Monoclinic InSb3STe3Se2 from first principles

This crystal was derived from InSb3STe5 (Cm; itself made from Sb2Te3 by substitution) by replacing 40% of the Te by Se in an ordered pattern.

r2SCAN+D3(BJ): meta-GGA DFT (our DFT code), gave the structure
G0W0@HSE06: many-body GW (VASP), at the r2SCAN+D3(BJ) geometry

Computing times, on virtual CPUs of a shared Intel Xeon server
Method | k-points | One run
r2SCAN+D3(BJ) (our DFT code) | 5×3×5 | 3.2 min on 2 CPUs
r2SCAN+D3(BJ)-ATM (our DFT code) | 5×3×5 | 3.6 min on 1 CPU
HSE06+D3(BJ) (VASP) | 3×2×3 | not given
G0W0@HSE06 (VASP) | 2×2×2 | not given
evGW@r2SCAN (VASP) | 2×2×2 | not given
One run is the wall time to compute the 10-atom cell from scratch, at fixed geometry with those k-points, plus any analysis of its bands, orbitals and charges, which differs between methods.

The G0W0@HSE06 gap is rough, as its basis and k-mesh aren't fully converged. Spin-orbit coupling is left out of the properties listed below, though the crystal holds Sb and Te. The formation energy's elemental references include the S8 molecule.

The crystal is monoclinic (Cm). Its primitive cell in JSON:
{"lattice_angstrom": [[0.0, 4.1109, 0.0], [-0.838, 0.0, 7.2649], [9.9384, -2.0555, -0.0431]], "species": ["S", "In", "Sb", "Sb", "Sb", "Te", "Te", "Te", "Se", "Se"], "fractional": [[0.9968, 0.9603, 0.9935], [0.4179, 0.8046, 0.8358], [0.0831, 0.7166, 0.1661], [0.5953, 0.1951, 0.1907], [0.9071, 0.3074, 0.8143], [0.8294, 0.609, 0.6588], [0.3282, 0.0954, 0.6564], [0.1779, 0.3832, 0.3558], [0.6639, 0.9042, 0.3278], [0.5004, 0.5242, 0.0008]]}

At 0 K, r2SCAN+D3(BJ) finds no imaginary vibration at the zone centre. Its r2SCAN+D3(BJ) energy of mixing from InSb3STe5 and InSb3SSe5 in the Cm structure is −11 meV/atom.

Method | Band gap (eV) | Formation energy (eV/atom) | Volume per atom (Å³) | Harmonic-mean electron mass (m_e)
r2SCAN+D3(BJ) | 0.72 | −0.304 | 29.67 | 0.223
G0W0@HSE06 | 0.94 | n/a | n/a | n/a

In r2SCAN+D3(BJ) the gap is indirect. evGW@r2SCAN tends to overestimate gaps. The self-consistent evGW@r2SCAN in the program VASP gives a band gap of 0.88 eV. The machine-learned potential PET-OMAD-S+D3(BJ) disagrees on the volume per atom, giving 26.37 Å³. rVV10 in our DFT code disagrees on the band gap, giving 0.39 eV.